Relaxed structures: CrTi2Te4

Films of CrTi2Te4 with (110) faces were cut to different thicknesses. Each has the bulk's composition, and bare surfaces. Indices refer to the conventional cell of the ordered crystal (C2/m). The in-plane lattice was held at the bulk's, and all atoms relaxed.

CrTi2Te4 (C2/m), spin-polarized, relaxed in PBEsol:
{"group": "C2/m", "cell": {"a": 14.089, "b": 3.754, "c": 6.743, "beta": 117.28}, "sites": [["Cr", "2a", 0, 0, 0], ["Te", "4i", 0.1055, 0, 0.4466], ["Te", "4i", 0.1316, 0.5, 0.963], ["Ti", "4i", 0.2483, 0.5, 0.7061]]}

The (110) surface of CrTi2Te4 (C2/m), 3.6 Å film, spin-polarized, relaxed in PBEsol:
7
Lattice="6.7426 0.0004 0 -3.2292 6.536 0 0 0 15.6491" pbc="T T F"
Te -1.772 5.781 6.35
Te 1.597 2.85 6.414
Cr 0 1.078 7.825
Ti 3.443 4.214 7.827
Ti 0.071 4.478 7.822
Te 1.917 5.842 9.236
Te 5.286 2.912 9.299

The (110) surface of CrTi2Te4 (C2/m), 7.2 Å film, spin-polarized, relaxed in PBEsol:
14
Lattice="6.7426 0.0004 0 -3.2292 6.536 0 0 0 19.2447" pbc="T T F"
Te -2.173 5.588 6.349
Te 2.024 2.774 6.891
Ti -0.004 4.382 7.392
Cr 0.107 1.112 7.781
Te 1.205 6.483 8.345
Ti 3.222 4.657 8.657
Te -1.235 3.042 9.23
Te 1.235 0.192 10.015
Ti 0.291 5.114 10.588
Te 2.308 3.287 10.9
Cr -0.107 2.122 11.464
Ti 3.518 5.388 11.853
Te 4.719 0.46 12.354
Te -1.056 4.182 12.895

The (110) surface of CrTi2Te4 (C2/m), 10.8 Å film, spin-polarized, relaxed in PBEsol:
21
Lattice="6.7426 0.0004 0 -3.2292 6.536 0 0 0 22.8404" pbc="T T F"
Te -2.16 5.635 6.365
Te 2.059 2.807 6.864
Ti 0.04 4.428 7.358
Cr 0.168 1.147 7.854
Te 4.431 0.05 8.248
Ti 3.175 4.706 8.662
Te -1.189 3.143 9.23
Te 1.111 0.05 10.136
Ti 0.376 5.228 10.521
Te 2.327 3.425 10.922
Cr 0 2.156 11.42
Te 4.416 0.887 11.918
Ti 3.137 5.62 12.319
Te -1.111 4.262 12.704
Te 1.19 1.168 13.611
Ti 0.339 6.142 14.178
Te 2.312 4.262 14.593
Cr -0.168 3.165 14.986
Ti 3.473 6.42 15.482
Te 4.684 1.505 15.977
Te -1.069 5.213 16.476
